Relaxed structures: MnNi3

One point defect at a time was put into MnNi3: Mn vacancy; Ni vacancy; C interstitial. The perfect cell has 32 atoms. Its lattice was held, and the atoms relaxed.

A neutral C interstitial in MnNi3 (Pm-3m), 32-atom cell, spin-polarized, relaxed in PBE (Quantum ESPRESSO):
{"group": "Pm-3m", "cell": {"a": 7.128}, "sites": [["C", "1a", 0, 0, 0], ["Mn", "8g", 0.254, 0.254, 0.254], ["Ni", "6e", 0, 0, 0.2604], ["Ni", "6f", 0.2507, 0.5, 0.5], ["Ni", "12h", 0, 0.252, 0.5]]}
